Relaxed structures: PbZn3SSe3

A uniaxial stress strained PbZn3SSe3 along [010]. Positive strain is tensile. Indices refer to the conventional cell of the ordered crystal (Pmm2). The atoms and the rest of the lattice relaxed, so that the only stress is the imposed one.

PbZn3SSe3 (Pmm2), +0.5% uniaxial strain along [010], relaxed in HSE06 (VASP):
{"group": "Pmm2", "cell": {"a": 4.056, "b": 8.898, "c": 5.677}, "sites": [["Pb", "1d", 0.5, 0.5, 0.4918], ["S", "1a", 0, 0, 0.7279], ["Se", "1b", 0, 0.5, 0.8465], ["Se", "2h", 0.5, 0.2116, 0.2274], ["Zn", "1c", 0.5, 0, 0.5004], ["Zn", "2g", 0, 0.2124, 0.9893]]}

PbZn3SSe3 (Pmm2), +0.5% uniaxial strain along [010], relaxed in PBEsol (VASP):
{"group": "Pmm2", "cell": {"a": 4.014, "b": 8.806, "c": 5.593}, "sites": [["Pb", "1d", 0.5, 0.5, 0.4931], ["S", "1a", 0, 0, 0.7258], ["Se", "1b", 0, 0.5, 0.8561], ["Se", "2h", 0.5, 0.2121, 0.2265], ["Zn", "1c", 0.5, 0, 0.5], ["Zn", "2g", 0, 0.2122, 0.986]]}

PbZn3SSe3 (Pmm2), +0.5% uniaxial strain along [010], relaxed in r2SCAN (VASP):
{"group": "Pmm2", "cell": {"a": 4.038, "b": 8.914, "c": 5.601}, "sites": [["Pb", "1d", 0.5, 0.5, 0.4886], ["S", "1a", 0, 0, 0.728], ["Se", "1b", 0, 0.5, 0.8519], ["Se", "2h", 0.5, 0.2104, 0.2273], ["Zn", "1c", 0.5, 0, 0.5018], ["Zn", "2g", 0, 0.2132, 0.9875]]}

PbZn3SSe3 (Pmm2), +1% uniaxial strain along [010], relaxed in HSE06 (VASP):
{"group": "Pmm2", "cell": {"a": 4.055, "b": 8.942, "c": 5.653}, "sites": [["Pb", "1d", 0.5, 0.5, 0.4908], ["S", "1a", 0, 0, 0.728], ["Se", "1b", 0, 0.5, 0.847], ["Se", "2h", 0.5, 0.2116, 0.228], ["Zn", "1c", 0.5, 0, 0.5001], ["Zn", "2g", 0, 0.2119, 0.9891]]}

PbZn3SSe3 (Pmm2), +1% uniaxial strain along [010], relaxed in PBEsol (VASP):
{"group": "Pmm2", "cell": {"a": 4.014, "b": 8.85, "c": 5.566}, "sites": [["Pb", "1d", 0.5, 0.5, 0.4921], ["S", "1a", 0, 0, 0.7259], ["Se", "1b", 0, 0.5, 0.857], ["Se", "2h", 0.5, 0.2121, 0.227], ["Zn", "1c", 0.5, 0, 0.4995], ["Zn", "2g", 0, 0.212, 0.9858]]}

PbZn3SSe3 (Pmm2), +1% uniaxial strain along [010], relaxed in r2SCAN (VASP):
{"group": "Pmm2", "cell": {"a": 4.038, "b": 8.958, "c": 5.573}, "sites": [["Pb", "1d", 0.5, 0.5, 0.4874], ["S", "1a", 0, 0, 0.7283], ["Se", "1b", 0, 0.5, 0.8524], ["Se", "2h", 0.5, 0.2103, 0.2279], ["Zn", "1c", 0.5, 0, 0.5017], ["Zn", "2g", 0, 0.213, 0.9872]]}

PbZn3SSe3 (Pmm2), +1.5% uniaxial strain along [010], relaxed in HSE06 (VASP):
{"group": "Pmm2", "cell": {"a": 4.055, "b": 8.986, "c": 5.627}, "sites": [["Pb", "1d", 0.5, 0.5, 0.4897], ["S", "1a", 0, 0, 0.7282], ["Se", "1b", 0, 0.5, 0.8474], ["Se", "2h", 0.5, 0.2115, 0.2285], ["Zn", "1c", 0.5, 0, 0.4997], ["Zn", "2g", 0, 0.2116, 0.989]]}

PbZn3SSe3 (Pmm2), +1.5% uniaxial strain along [010], relaxed in PBEsol (VASP):
{"group": "Pmm2", "cell": {"a": 4.014, "b": 8.894, "c": 5.538}, "sites": [["Pb", "1d", 0.5, 0.5, 0.4911], ["S", "1a", 0, 0, 0.726], ["Se", "1b", 0, 0.5, 0.8578], ["Se", "2h", 0.5, 0.2121, 0.2276], ["Zn", "1c", 0.5, 0, 0.499], ["Zn", "2g", 0, 0.2118, 0.9855]]}

PbZn3SSe3 (Pmm2), +1.5% uniaxial strain along [010], relaxed in r2SCAN (VASP):
{"group": "Pmm2", "cell": {"a": 4.039, "b": 9.002, "c": 5.546}, "sites": [["Pb", "1d", 0.5, 0.5, 0.4864], ["S", "1a", 0, 0, 0.7284], ["Se", "1b", 0, 0.5, 0.853], ["Se", "2h", 0.5, 0.2103, 0.2285], ["Zn", "1c", 0.5, 0, 0.5011], ["Zn", "2g", 0, 0.2125, 0.9871]]}

PbZn3SSe3 (Pmm2), +1.5% uniaxial strain along [010], other dimensions held, relaxed in HSE06 (VASP):
{"group": "Pmm2", "cell": {"a": 4.056, "b": 8.986, "c": 5.702}, "sites": [["Pb", "1d", 0.5, 0.5, 0.4917], ["S", "1a", 0, 0, 0.7282], ["Se", "1b", 0, 0.5, 0.8451], ["Se", "2h", 0.5, 0.2115, 0.2283], ["Zn", "1c", 0.5, 0, 0.4989], ["Zn", "2g", 0, 0.2108, 0.9899]]}

PbZn3SSe3 (Pmm2), +1.5% uniaxial strain along [010], other dimensions held, relaxed in PBEsol (VASP):
{"group": "Pmm2", "cell": {"a": 4.014, "b": 8.894, "c": 5.621}, "sites": [["Pb", "1d", 0.5, 0.5, 0.4925], ["S", "1a", 0, 0, 0.7263], ["Se", "1b", 0, 0.5, 0.8544], ["Se", "2h", 0.5, 0.212, 0.2275], ["Zn", "1c", 0.5, 0, 0.4986], ["Zn", "2g", 0, 0.2112, 0.9866]]}

PbZn3SSe3 (Pmm2), +1.5% uniaxial strain along [010], other dimensions held, relaxed in r2SCAN (VASP):
{"group": "Pmm2", "cell": {"a": 4.038, "b": 9.002, "c": 5.63}, "sites": [["Pb", "1d", 0.5, 0.5, 0.4891], ["S", "1a", 0, 0, 0.7278], ["Se", "1b", 0, 0.5, 0.8508], ["Se", "2h", 0.5, 0.2104, 0.2282], ["Zn", "1c", 0.5, 0, 0.4994], ["Zn", "2g", 0, 0.211, 0.9883]]}
